Relaxed structures from a DFT study of Cr on Zn's site in ZnO (P63mc)

They can include metastable forms and reference structures, such as a clean host or a free molecule. Learned potentials proposed many of the starting structures, and made any amorphous part.

A periodic cell (CrO36Zn35, charge +4), relaxed in r2SCAN:
72
Lattice="9.7064 0 0 4.8532 8.406 0 0 0 10.4233" pbc="T T T"
Zn 3.349 1.933 0.028
Zn 6.375 1.934 0.022
Cr 9.714 1.869 0.016
Zn 7.977 4.746 0.038
Zn 11.438 4.734 0.029
Zn 6.482 7.336 0.036
Zn 12.953 7.345 0.025
Zn 9.72 7.48 0.035
O 9.71 1.865 1.677
O 4.854 4.668 1.944
O 3.224 1.867 1.954
O 6.488 1.866 1.952
O 8.097 4.66 1.962
O 11.32 4.657 1.955
O 6.466 7.485 1.959
O 9.71 7.473 1.991
O 12.953 7.483 1.953
Zn 4.854 0.928 2.627
Zn 3.254 3.743 2.632
Zn 6.454 3.742 2.63
Zn 4.854 6.514 2.63
Zn 8.097 6.543 2.633
Zn 11.321 6.54 2.627
Zn 1.762 0.853 2.693
Zn 7.95 0.851 2.692
Zn 9.709 3.9 2.694
O 1.621 0.94 4.601
O 4.862 0.944 4.579
O 8.104 0.943 4.598
O 3.24 3.738 4.584
O 6.482 3.735 4.583
O 9.714 3.737 4.602
O 4.859 6.548 4.583
O 8.094 6.54 4.586
O 11.339 6.539 4.58
Zn 3.268 1.887 5.219
Zn 6.458 1.885 5.223
Zn 9.718 1.875 5.2
Zn 4.864 4.675 5.198
Zn 8.07 4.685 5.224
Zn 11.358 4.688 5.223
Zn 6.477 7.449 5.22
Zn 9.72 7.479 5.2
Zn 12.952 7.453 5.223
O 3.236 1.862 7.213
O 6.474 1.864 7.217
O 9.71 1.863 7.221
O 4.855 4.667 7.174
O 8.093 4.664 7.219
O 11.325 4.663 7.216
O 6.474 7.471 7.215
O 9.71 7.468 7.172
O 12.944 7.47 7.216
Zn 1.637 0.92 7.649
Zn 8.074 0.922 7.644
Zn 9.709 3.748 7.648
Zn 4.854 0.909 7.781
Zn 3.255 3.739 7.773
Zn 6.455 3.74 7.773
Zn 4.855 6.515 7.772
Zn 8.107 6.543 7.779
Zn 11.309 6.542 7.782
O 4.86 0.928 9.779
O 3.228 3.73 9.764
O 6.492 3.733 9.764
O 11.322 6.545 9.78
O 4.865 6.554 9.764
O 8.113 6.55 9.777
O 1.381 1.085 9.901
O 8.331 1.08 9.899
O 9.721 3.454 9.906
Zn 4.86 4.672 10.404

A periodic cell (CrO36Zn35, charge +4, atomic moments summing to 1.9 μB), relaxed in r2SCAN:
72
Lattice="9.7064 0 0 4.8532 8.406 0 0 0 10.4233" pbc="T T T"
Zn 3.321 1.923 0.023
Zn 6.407 1.923 0.018
Cr 9.707 1.868 0.006
Zn 8.024 4.73 0.017
Zn 11.416 4.712 0.024
Zn 6.494 7.384 0.017
Zn 12.96 7.385 0.017
Zn 9.73 7.484 0.04
O 9.692 1.855 1.73
O 3.225 1.87 1.967
O 6.475 1.869 1.963
O 4.857 4.671 1.96
O 8.091 4.662 1.957
O 11.322 4.655 1.968
O 6.47 7.475 1.956
O 9.708 7.47 2.001
O 12.948 7.472 1.961
Zn 1.703 0.88 2.637
Zn 4.849 0.932 2.621
Zn 3.252 3.742 2.62
Zn 6.459 3.741 2.618
Zn 9.704 3.833 2.64
Zn 4.856 6.523 2.617
Zn 8.095 6.538 2.621
Zn 11.323 6.532 2.621
Zn 7.98 0.869 2.651
O 1.612 0.941 4.574
O 4.857 0.942 4.59
O 8.101 0.94 4.583
O 3.242 3.739 4.588
O 6.483 3.733 4.587
O 9.712 3.725 4.578
O 4.858 6.547 4.586
O 8.089 6.536 4.59
O 11.334 6.536 4.59
Zn 3.247 1.877 5.212
Zn 6.465 1.873 5.222
Zn 9.71 1.868 5.21
Zn 4.863 4.674 5.198
Zn 8.086 4.672 5.214
Zn 11.34 4.675 5.213
Zn 6.474 7.466 5.212
Zn 9.715 7.476 5.2
Zn 12.945 7.461 5.221
O 3.23 1.863 7.205
O 6.476 1.863 7.214
O 9.702 1.859 7.216
O 4.86 4.672 7.171
O 8.102 4.667 7.204
O 11.32 4.662 7.206
O 6.48 7.478 7.202
O 9.713 7.472 7.173
O 12.943 7.474 7.213
Zn 1.626 0.927 7.717
Zn 8.074 0.922 7.713
Zn 9.709 3.736 7.717
Zn 4.848 0.919 7.8
Zn 3.251 3.74 7.789
Zn 6.462 3.742 7.791
Zn 4.858 6.522 7.79
Zn 8.106 6.542 7.788
Zn 11.312 6.535 7.801
O 4.862 0.933 9.788
O 3.245 3.74 9.77
O 6.5 3.743 9.77
O 11.329 6.542 9.789
O 4.877 6.559 9.769
O 8.121 6.555 9.775
O 8.274 1.046 9.906
O 1.44 1.082 9.868
O 9.742 3.506 9.864
Zn 4.872 4.679 10.411

A periodic cell (CrO36Zn35, charge +2, atomic moments summing to 1.8 μB), relaxed in r2SCAN:
72
Lattice="9.7064 0 0 4.8532 8.406 0 0 0 10.4233" pbc="T T T"
Zn 3.291 1.903 0.027
Zn 6.429 1.901 0.019
Cr 9.708 1.867 0.002
Zn 8.047 4.706 0.021
Zn 11.384 4.7 0.029
Zn 6.483 7.416 0.017
Zn 12.951 7.417 0.019
Zn 9.72 7.479 0.041
O 9.71 1.867 1.792
O 3.229 1.868 1.976
O 6.483 1.869 1.97
O 4.857 4.669 1.967
O 8.095 4.663 1.971
O 11.324 4.662 1.977
O 6.471 7.475 1.968
O 9.711 7.473 2.001
O 12.951 7.477 1.97
Zn 1.67 0.898 2.635
Zn 4.856 0.935 2.628
Zn 8.039 0.901 2.637
Zn 3.247 3.74 2.629
Zn 6.464 3.739 2.625
Zn 9.707 3.79 2.635
Zn 4.855 6.527 2.625
Zn 8.092 6.537 2.628
Zn 11.328 6.537 2.629
O 1.613 0.943 4.58
O 4.861 0.945 4.595
O 8.11 0.945 4.581
O 3.239 3.737 4.594
O 6.487 3.736 4.592
O 9.715 3.726 4.581
O 4.862 6.548 4.591
O 8.092 6.538 4.595
O 11.338 6.538 4.595
Zn 3.248 1.875 5.225
Zn 6.478 1.875 5.225
Zn 9.718 1.873 5.237
Zn 4.865 4.675 5.204
Zn 8.095 4.676 5.228
Zn 11.338 4.676 5.227
Zn 6.48 7.471 5.226
Zn 9.717 7.478 5.207
Zn 12.953 7.472 5.224
O 3.229 1.862 7.216
O 6.475 1.862 7.217
O 9.706 1.863 7.231
O 4.856 4.668 7.185
O 8.099 4.663 7.22
O 11.318 4.662 7.219
O 6.475 7.478 7.218
O 9.71 7.471 7.188
O 12.942 7.475 7.216
Zn 1.628 0.927 7.768
Zn 4.851 0.92 7.806
Zn 8.076 0.924 7.761
Zn 3.248 3.739 7.805
Zn 6.46 3.738 7.806
Zn 9.708 3.739 7.773
Zn 4.854 6.524 7.805
Zn 8.102 6.54 7.804
Zn 11.315 6.537 7.807
O 4.857 0.933 9.799
O 3.235 3.734 9.79
O 6.489 3.735 9.789
O 8.11 6.547 9.795
O 11.326 6.541 9.799
O 4.863 6.552 9.789
O 1.484 1.024 9.865
O 8.228 1.014 9.861
O 9.717 3.572 9.865
Zn 4.863 4.674 10.419

A periodic cell (CrO36Zn35, atomic moments summing to 3.3 μB), relaxed in r2SCAN:
72
Lattice="9.7064 0 0 4.8532 8.406 0 0 0 10.4233" pbc="T T T"
Zn 3.284 1.862 0.019
Zn 6.484 1.895 0.002
Zn 8.021 4.712 0.018
Zn 6.478 7.394 0.04
Zn 9.715 7.48 0.002
Zn 12.959 7.487 0
O 9.751 1.854 1.83
O 3.254 1.85 1.982
O 6.505 1.86 1.97
O 4.835 4.657 1.968
O 8.084 4.65 1.982
O 11.313 4.66 1.966
O 6.478 7.442 1.999
O 9.72 7.465 1.973
O 12.953 7.482 1.966
Zn 1.646 0.902 2.609
Zn 4.884 0.922 2.613
Zn 8.116 0.931 2.611
Zn 3.22 3.721 2.614
Zn 6.449 3.728 2.613
Zn 9.701 3.73 2.61
Zn 4.842 6.517 2.615
Zn 8.114 6.523 2.617
Zn 11.338 6.532 2.605
O 1.62 0.936 4.572
O 4.872 0.942 4.585
O 8.127 0.952 4.578
O 3.231 3.73 4.586
O 6.469 3.742 4.582
O 9.711 3.723 4.576
O 4.856 6.535 4.585
O 8.102 6.541 4.586
O 11.341 6.541 4.579
Zn 3.247 1.865 5.212
Zn 6.494 1.878 5.202
Zn 4.848 4.668 5.212
Zn 8.091 4.672 5.2
Zn 11.329 4.676 5.208
Zn 6.477 7.468 5.204
Zn 9.723 7.479 5.203
Zn 12.955 7.482 5.206
Zn 9.737 1.876 5.254
O 3.24 1.859 7.198
O 6.486 1.87 7.189
O 9.737 1.877 7.245
O 4.829 4.665 7.19
O 8.065 4.674 7.18
O 11.313 4.678 7.193
O 6.463 7.463 7.187
O 9.709 7.474 7.181
O 12.944 7.491 7.193
Zn 1.651 0.903 7.805
Zn 4.867 0.931 7.804
Zn 8.092 0.942 7.792
Zn 3.217 3.728 7.814
Zn 6.449 3.739 7.812
Zn 9.684 3.777 7.78
Zn 4.843 6.528 7.811
Zn 8.091 6.541 7.799
Zn 11.325 6.549 7.805
O 1.613 0.877 9.846
O 4.884 0.943 9.789
O 8.195 1.014 9.822
O 3.185 3.716 9.795
O 6.439 3.75 9.79
O 9.637 3.761 9.798
O 4.846 6.54 9.789
O 8.104 6.551 9.779
O 11.341 6.564 9.788
Cr 9.793 1.914 10.342
Zn 4.806 4.67 10.417
Zn 11.312 4.709 10.422

A periodic cell (CrO36Zn35, atomic moments summing to 2.1 μB), relaxed in r2SCAN:
72
Lattice="9.7064 0 0 4.8532 8.406 0 0 0 10.4233" pbc="T T T"
Zn 6.486 1.879 0
Zn 8.039 4.694 0.033
Zn 11.334 4.701 0.01
Zn 6.491 7.398 0.009
Zn 9.714 7.472 0.008
Zn 12.957 7.474 -0.001
O 9.723 1.889 1.826
O 3.228 1.865 1.966
O 6.484 1.869 1.969
O 4.843 4.667 1.964
O 8.08 4.671 1.997
O 11.318 4.674 1.976
O 6.465 7.47 1.976
O 9.707 7.476 1.979
O 12.947 7.49 1.967
Zn 1.628 0.921 2.611
Zn 4.858 0.939 2.608
Zn 8.095 0.942 2.605
Zn 3.23 3.735 2.612
Zn 6.454 3.735 2.617
Zn 9.703 3.754 2.615
Zn 4.844 6.529 2.61
Zn 8.089 6.545 2.621
Zn 11.329 6.548 2.614
O 1.608 0.942 4.575
O 4.859 0.94 4.581
O 8.112 0.947 4.573
O 3.228 3.735 4.583
O 6.469 3.735 4.587
O 9.709 3.725 4.58
O 4.85 6.539 4.581
O 8.091 6.54 4.589
O 11.333 6.541 4.586
Zn 3.24 1.87 5.205
Zn 6.479 1.869 5.207
Zn 9.715 1.876 5.248
Zn 4.85 4.67 5.205
Zn 8.088 4.67 5.204
Zn 11.324 4.674 5.214
Zn 6.47 7.468 5.2
Zn 9.712 7.476 5.203
Zn 12.948 7.479 5.21
O 3.246 1.865 7.188
O 6.491 1.866 7.193
O 9.73 1.878 7.243
O 4.849 4.665 7.182
O 8.088 4.665 7.186
O 11.318 4.672 7.201
O 6.474 7.46 7.179
O 9.712 7.472 7.179
O 12.95 7.484 7.197
Zn 1.654 0.906 7.782
Zn 4.868 0.928 7.8
Zn 8.094 0.934 7.803
Zn 3.236 3.735 7.81
Zn 6.464 3.739 7.81
Zn 9.699 3.766 7.813
Zn 4.856 6.528 7.808
Zn 8.098 6.535 7.799
Zn 11.326 6.546 7.807
O 1.63 0.87 9.807
O 4.89 0.93 9.784
O 8.201 1.003 9.832
O 3.202 3.714 9.791
O 6.461 3.735 9.789
O 4.85 6.532 9.788
O 8.115 6.527 9.779
O 11.34 6.553 9.791
O 9.656 3.719 9.851
Zn 3.285 1.853 10.42
Cr 9.79 1.886 10.357
Zn 4.832 4.659 10.413

A periodic cell (CrO36Zn35, charge +1, atomic moments summing to 2.7 μB), relaxed in r2SCAN:
72
Lattice="9.7064 0 0 4.8532 8.406 0 0 0 10.4233" pbc="T T T"
Zn 3.284 1.863 0.003
Zn 6.474 1.885 0.015
Zn 4.841 4.656 0.003
Zn 8.035 4.703 0.041
Zn 11.346 4.699 0.031
Zn 6.491 7.393 0.016
Zn 9.722 7.476 0.031
Zn 12.963 7.457 0.015
O 9.703 1.901 1.854
O 3.23 1.867 1.969
O 6.477 1.869 1.978
O 4.845 4.665 1.976
O 8.072 4.68 2
O 11.322 4.677 1.992
O 6.461 7.474 1.981
O 9.71 7.476 1.999
O 12.946 7.486 1.979
Zn 1.631 0.924 2.61
Zn 4.852 0.939 2.619
Zn 8.075 0.933 2.617
Zn 3.232 3.733 2.622
Zn 6.456 3.735 2.624
Zn 9.695 3.777 2.62
Zn 4.845 6.527 2.618
Zn 8.087 6.549 2.626
Zn 11.328 6.546 2.628
O 1.61 0.944 4.571
O 4.863 0.944 4.591
O 8.113 0.949 4.581
O 3.233 3.737 4.593
O 6.478 3.737 4.595
O 9.713 3.735 4.582
O 4.853 6.539 4.588
O 8.095 6.541 4.595
O 11.338 6.542 4.599
Zn 3.242 1.871 5.211
Zn 6.482 1.873 5.223
Zn 9.721 1.882 5.245
Zn 4.856 4.671 5.213
Zn 8.093 4.675 5.223
Zn 11.332 4.676 5.231
Zn 6.473 7.472 5.204
Zn 9.717 7.479 5.21
Zn 12.953 7.481 5.223
O 3.242 1.861 7.195
O 6.488 1.86 7.21
O 9.728 1.87 7.232
O 4.846 4.661 7.192
O 8.088 4.663 7.207
O 11.315 4.668 7.218
O 6.472 7.454 7.185
O 9.712 7.47 7.187
O 12.945 7.48 7.21
Zn 1.648 0.901 7.78
Zn 4.861 0.924 7.812
Zn 8.097 0.932 7.803
Zn 3.233 3.729 7.819
Zn 6.46 3.734 7.819
Zn 9.698 3.749 7.811
Zn 4.852 6.523 7.817
Zn 8.098 6.537 7.812
Zn 11.321 6.542 7.819
O 1.618 0.876 9.806
O 4.886 0.93 9.796
O 8.198 0.994 9.845
O 3.213 3.722 9.8
O 6.468 3.734 9.798
O 4.855 6.525 9.796
O 8.121 6.536 9.792
O 11.341 6.549 9.805
O 9.662 3.712 9.866
Cr 9.781 1.883 10.386

A periodic cell (CrO36Zn35, charge +3, atomic moments summing to 0.9 μB), relaxed in r2SCAN:
72
Lattice="9.7064 0 0 4.8532 8.406 0 0 0 10.4233" pbc="T T T"
Zn 3.321 1.924 0.019
Zn 6.415 1.922 0.016
Cr 9.708 1.869 0.008
Zn 8.026 4.732 0.017
Zn 11.418 4.714 0.02
Zn 6.496 7.385 0.014
Zn 12.963 7.39 0.015
Zn 9.73 7.485 0.038
O 9.694 1.859 1.735
O 3.224 1.87 1.961
O 6.477 1.868 1.961
O 4.856 4.669 1.955
O 8.093 4.664 1.954
O 11.321 4.655 1.962
O 6.47 7.476 1.951
O 9.71 7.472 1.996
O 12.949 7.475 1.959
Zn 1.7 0.878 2.64
Zn 4.846 0.932 2.624
Zn 3.249 3.741 2.626
Zn 6.459 3.741 2.623
Zn 9.701 3.832 2.646
Zn 4.856 6.522 2.623
Zn 8.093 6.538 2.628
Zn 11.321 6.531 2.624
Zn 7.978 0.868 2.661
O 1.614 0.942 4.573
O 4.859 0.944 4.586
O 8.099 0.94 4.586
O 3.24 3.737 4.588
O 6.484 3.733 4.585
O 9.713 3.726 4.578
O 4.86 6.548 4.584
O 8.094 6.538 4.588
O 11.337 6.537 4.586
Zn 3.25 1.88 5.215
Zn 6.465 1.879 5.224
Zn 9.714 1.87 5.207
Zn 4.865 4.676 5.199
Zn 8.087 4.676 5.216
Zn 11.343 4.677 5.217
Zn 6.478 7.464 5.213
Zn 9.72 7.478 5.201
Zn 12.95 7.458 5.223
O 3.224 1.86 7.21
O 6.47 1.863 7.218
O 9.697 1.856 7.212
O 4.856 4.667 7.177
O 8.099 4.662 7.209
O 11.315 4.658 7.211
O 6.476 7.477 7.206
O 9.712 7.471 7.177
O 12.942 7.471 7.217
Zn 1.621 0.924 7.719
Zn 8.068 0.92 7.705
Zn 9.704 3.733 7.72
Zn 4.845 0.917 7.795
Zn 3.248 3.739 7.783
Zn 6.461 3.742 7.787
Zn 4.858 6.521 7.784
Zn 8.105 6.541 7.779
Zn 11.31 6.534 7.794
O 4.865 0.935 9.789
O 3.247 3.74 9.769
O 6.501 3.741 9.772
O 11.332 6.545 9.788
O 4.877 6.559 9.77
O 8.123 6.555 9.774
O 8.273 1.042 9.904
O 1.444 1.078 9.867
O 9.744 3.513 9.866
Zn 4.874 4.68 10.41

A periodic cell (CrO36Zn35, charge +3, atomic moments summing to 2.8 μB), relaxed in r2SCAN:
72
Lattice="9.7064 0 0 4.8532 8.406 0 0 0 10.4233" pbc="T T T"
Zn 3.295 1.905 0.012
Zn 6.438 1.907 0.011
Zn 8.055 4.707 0.014
Zn 11.387 4.702 0.013
Zn 6.488 7.421 0.013
Zn 12.958 7.423 0.011
Zn 9.726 7.482 0.022
O 9.704 1.862 1.795
O 3.227 1.865 1.968
O 6.475 1.867 1.967
O 4.853 4.668 1.964
O 8.089 4.658 1.97
O 11.32 4.658 1.969
O 6.466 7.472 1.968
O 9.703 7.465 1.988
O 12.945 7.473 1.967
Zn 1.662 0.905 2.625
Zn 4.852 0.929 2.614
Zn 8.039 0.904 2.629
Zn 3.243 3.736 2.616
Zn 6.458 3.736 2.617
Zn 9.706 3.781 2.628
Zn 4.851 6.526 2.615
Zn 8.087 6.532 2.617
Zn 11.324 6.532 2.614
O 1.616 0.945 4.574
O 4.863 0.943 4.586
O 8.108 0.944 4.578
O 3.244 3.74 4.586
O 6.487 3.74 4.588
O 9.716 3.728 4.577
O 8.095 6.54 4.589
O 11.339 6.539 4.587
O 4.865 6.55 4.585
Zn 3.248 1.875 5.21
Zn 6.478 1.875 5.213
Zn 9.715 1.871 5.221
Zn 4.865 4.678 5.196
Zn 8.098 4.676 5.215
Zn 11.34 4.676 5.212
Zn 6.482 7.475 5.213
Zn 9.721 7.478 5.198
Zn 12.953 7.473 5.212
O 3.226 1.858 7.197
O 6.476 1.859 7.2
O 9.704 1.861 7.21
O 4.854 4.667 7.171
O 8.096 4.663 7.202
O 11.315 4.661 7.199
O 6.473 7.475 7.199
O 9.707 7.467 7.173
O 12.941 7.473 7.199
Zn 1.62 0.925 7.768
Zn 4.848 0.919 7.799
Zn 8.078 0.922 7.763
Zn 3.241 3.733 7.8
Zn 6.457 3.734 7.801
Zn 9.705 3.734 7.768
Zn 4.85 6.521 7.801
Zn 8.096 6.536 7.801
Zn 11.313 6.534 7.8
O 4.866 0.937 9.785
O 3.244 3.74 9.777
O 6.494 3.742 9.777
O 11.334 6.546 9.785
O 4.87 6.556 9.777
O 8.112 6.55 9.783
O 1.497 1.024 9.854
O 8.229 1.016 9.853
O 9.724 3.587 9.851
Cr 9.714 1.873 10.412
Zn 4.868 4.679 10.411

A periodic cell (CrO70Zn69, charge +2, atomic moments summing to 1.8 μB), relaxed in r2SCAN:
140
Lattice="9.7064 5.604 -5.2116 3.2355 11.208 5.2116 11.3242 -2.802 5.2116" pbc="T T T"
O 9.707 7.472 -3.445
O 8.104 4.682 -3.256
O 11.312 4.678 -3.255
Zn 6.474 3.73 -2.619
Zn 9.708 3.716 -2.598
Zn 8.045 6.512 -2.596
Zn 11.366 6.508 -2.593
O 8.106 6.547 -0.658
O 11.313 6.55 -0.655
O 9.713 9.323 -0.654
O 1.475 1.012 -0.587
O 6.475 3.74 -0.648
O 9.711 3.742 -0.63
O 12.942 3.738 -0.635
O 16.2 3.731 -0.646
O 14.555 6.535 -0.647
O 12.946 9.34 -0.635
O 11.323 12.135 -0.647
Zn 3.282 1.9 0.007
Zn 6.467 1.872 -0.019
Zn 9.701 1.874 -0.007
Zn 12.944 1.873 -0.003
Zn 4.867 4.676 -0.014
Zn 8.091 4.671 -0.005
Zn 11.329 4.676 -0.001
Zn 14.561 4.67 -0.02
Zn 17.742 4.699 0.004
Zn 6.473 7.471 -0.005
Zn 9.71 7.473 0.022
Zn 12.948 7.477 0.002
Zn 16.164 7.477 -0.017
Zn 8.097 10.274 -0.001
Zn 11.335 10.273 0.002
Zn 14.568 10.277 -0.008
Zn 12.942 13.059 -0.017
O 4.84 -0.933 1.968
O 3.213 1.872 1.957
O 6.455 1.87 1.956
O 9.704 1.866 1.989
O 12.942 1.868 1.991
O 16.19 1.873 1.957
O 1.613 4.646 1.957
O 4.847 4.665 1.956
O 8.088 4.672 1.964
O 11.328 4.678 1.97
O 14.568 4.672 1.96
O 17.813 4.676 1.957
O 6.472 7.468 1.964
O 9.705 7.471 1.982
O 12.942 7.472 1.973
O 16.18 7.47 1.962
O 19.416 7.454 1.957
O 8.098 10.272 1.97
O 11.325 10.273 1.973
O 14.56 10.273 1.973
O 17.793 10.264 1.964
O 9.714 13.08 1.959
O 12.943 13.078 1.962
O 16.169 13.077 1.964
Zn 11.323 0.948 2.523
Zn 4.849 0.931 2.592
Zn 8.066 0.943 2.576
Zn 14.579 0.943 2.58
Zn 3.249 3.741 2.615
Zn 6.47 3.739 2.588
Zn 16.174 3.737 2.594
Zn 9.707 3.75 2.583
Zn 12.949 3.753 2.587
Zn 4.856 6.533 2.588
Zn 8.085 6.535 2.603
Zn 11.328 6.544 2.609
Zn 14.559 6.541 2.597
Zn 17.779 6.548 2.614
Zn 21.028 6.587 2.619
Zn 6.485 9.331 2.581
Zn 9.715 9.339 2.609
Zn 12.944 9.34 2.604
Zn 16.174 9.339 2.603
Zn 19.402 9.342 2.601
Zn 8.108 12.138 2.585
Zn 11.329 12.138 2.597
Zn 14.558 12.137 2.603
Zn 17.78 12.132 2.594
Zn 16.177 14.93 2.601
O 9.845 -1.79 4.622
O 11.323 0.77 4.623
O 8.097 0.927 4.561
O 14.553 0.928 4.561
O 6.476 3.733 4.564
O 9.72 3.718 4.564
O 12.929 3.713 4.568
O 16.183 3.734 4.565
O 4.855 6.54 4.563
O 8.088 6.537 4.577
O 11.328 6.536 4.587
O 14.56 6.53 4.58
O 17.803 6.536 4.581
O 3.234 9.347 4.56
O 9.707 9.343 4.588
O 12.945 9.341 4.592
O 16.182 9.334 4.591
O 19.417 9.337 4.576
O 6.464 9.359 4.563
O 8.062 12.141 4.567
O 11.319 12.146 4.58
O 14.557 12.147 4.591
O 17.789 12.137 4.58
O 21.039 12.159 4.565
Cr 11.321 -0.937 5.179
Zn 9.65 1.901 5.216
Zn 12.997 1.892 5.22
Zn 8.087 4.67 5.197
Zn 11.323 4.674 5.204
Zn 14.563 4.664 5.193
Zn 6.471 7.469 5.197
Zn 9.703 7.47 5.206
Zn 12.947 7.47 5.201
Zn 16.18 7.462 5.203
Zn 4.853 10.205 5.215
Zn 8.092 10.27 5.204
Zn 11.326 10.279 5.202
Zn 14.566 10.276 5.186
Zn 17.803 10.271 5.207
Zn 21.035 10.27 5.191
Zn 22.648 13.013 5.215
Zn 19.403 13.068 5.191
O 11.32 4.655 7.179
O 14.554 4.654 7.168
O 9.696 7.465 7.185
O 12.938 7.47 7.199
O 16.175 7.469 7.199
O 11.322 10.272 7.2
O 14.562 10.275 7.203
O 17.796 10.272 7.202
Zn 12.93 9.332 7.727
Zn 16.19 9.329 7.734
Zn 12.939 3.73 7.804
Zn 11.308 6.523 7.792
Zn 14.556 6.513 7.787
Zn 9.689 9.332 7.793

A periodic cell (CrO70Zn69, charge +1, atomic moments summing to 2.7 μB), relaxed in r2SCAN:
140
Lattice="9.7064 5.604 -5.2116 3.2355 11.208 5.2116 11.3242 -2.802 5.2116" pbc="T T T"
O 9.717 7.488 -3.397
O 8.104 4.685 -3.245
O 11.319 4.661 -3.238
Zn 6.479 3.742 -2.613
Zn 9.706 3.72 -2.594
Zn 8.088 6.545 -2.621
Zn 11.333 6.516 -2.614
O 8.104 6.546 -0.661
O 11.31 6.543 -0.657
O 9.707 9.327 -0.653
O 1.616 0.871 -0.613
O 6.469 3.74 -0.639
O 9.708 3.738 -0.622
O 12.946 3.735 -0.621
O 16.207 3.741 -0.638
O 14.548 6.531 -0.64
O 12.939 9.336 -0.64
O 11.319 12.138 -0.637
Zn 3.273 1.855 0
Zn 6.479 1.873 -0.01
Zn 9.707 1.871 0.004
Zn 12.948 1.871 0.012
Zn 4.848 4.665 -0.011
Zn 8.087 4.676 -0.005
Zn 11.328 4.675 0.001
Zn 14.573 4.664 -0.009
Zn 17.789 4.699 0.001
Zn 6.474 7.463 -0.005
Zn 9.708 7.474 0.015
Zn 12.937 7.472 -0.007
Zn 16.153 7.476 -0.006
Zn 8.096 10.277 -0.001
Zn 11.325 10.27 -0.007
Zn 14.555 10.267 0.001
Zn 12.943 13.05 0.001
O 4.846 -0.936 1.973
O 3.218 1.864 1.964
O 6.46 1.868 1.967
O 9.702 1.869 1.988
O 12.939 1.868 2.001
O 16.182 1.87 1.973
O 1.605 4.659 1.965
O 4.843 4.662 1.963
O 8.082 4.67 1.967
O 11.322 4.674 1.975
O 14.566 4.671 1.969
O 17.807 4.678 1.968
O 6.47 7.459 1.966
O 9.704 7.47 1.981
O 12.938 7.474 1.969
O 16.171 7.479 1.975
O 19.399 7.478 1.984
O 8.095 10.271 1.974
O 11.326 10.271 1.971
O 14.557 10.273 1.983
O 17.788 10.276 1.982
O 9.716 13.085 1.972
O 12.946 13.071 1.979
O 16.172 13.073 1.984
Zn 4.847 0.931 2.594
Zn 8.073 0.941 2.595
Zn 14.57 0.938 2.604
Zn 11.315 0.958 2.586
Zn 3.233 3.735 2.599
Zn 6.465 3.737 2.595
Zn 9.699 3.745 2.598
Zn 16.181 3.738 2.599
Zn 12.946 3.751 2.597
Zn 4.851 6.529 2.596
Zn 8.084 6.532 2.606
Zn 11.327 6.542 2.609
Zn 14.554 6.54 2.6
Zn 17.776 6.546 2.616
Zn 21.015 6.559 2.6
Zn 6.483 9.322 2.595
Zn 9.713 9.339 2.609
Zn 12.941 9.339 2.612
Zn 16.172 9.344 2.621
Zn 19.405 9.355 2.614
Zn 8.107 12.138 2.595
Zn 11.327 12.137 2.602
Zn 14.561 12.135 2.625
Zn 17.79 12.143 2.612
Zn 16.18 14.934 2.614
O 9.803 -1.801 4.618
O 8.077 0.943 4.574
O 11.26 0.905 4.629
O 14.532 0.915 4.585
O 6.465 3.734 4.573
O 9.701 3.747 4.576
O 12.932 3.729 4.577
O 16.178 3.729 4.573
O 4.854 6.529 4.575
O 8.093 6.532 4.581
O 11.331 6.542 4.587
O 14.559 6.533 4.579
O 17.801 6.533 4.587
O 3.238 9.324 4.572
O 6.491 9.313 4.572
O 9.718 9.341 4.587
O 12.956 9.345 4.599
O 16.181 9.339 4.606
O 19.422 9.348 4.591
O 8.095 12.134 4.575
O 11.328 12.143 4.583
O 14.564 12.139 4.609
O 17.801 12.146 4.594
O 21.054 12.17 4.575
Cr 11.389 -0.922 5.136
Zn 9.647 1.912 5.231
Zn 12.946 1.891 5.213
Zn 8.074 4.672 5.213
Zn 11.317 4.676 5.208
Zn 14.563 4.667 5.201
Zn 6.475 7.446 5.218
Zn 9.705 7.469 5.207
Zn 12.948 7.473 5.21
Zn 16.18 7.461 5.206
Zn 4.875 10.185 5.217
Zn 8.095 10.263 5.206
Zn 11.331 10.278 5.21
Zn 14.568 10.275 5.234
Zn 17.804 10.278 5.219
Zn 21.04 10.291 5.206
Zn 19.421 13.081 5.206
Zn 22.674 13.062 5.211
O 11.321 4.668 7.186
O 14.554 4.657 7.177
O 16.18 7.45 7.188
O 9.701 7.47 7.187
O 12.946 7.479 7.201
O 11.332 10.273 7.201
O 14.581 10.276 7.247
O 17.802 10.273 7.203
Zn 12.937 3.733 7.811
Zn 11.318 6.537 7.803
Zn 14.559 6.518 7.803
Zn 9.7 9.337 7.802
Zn 12.939 9.338 7.79
Zn 16.212 9.302 7.78
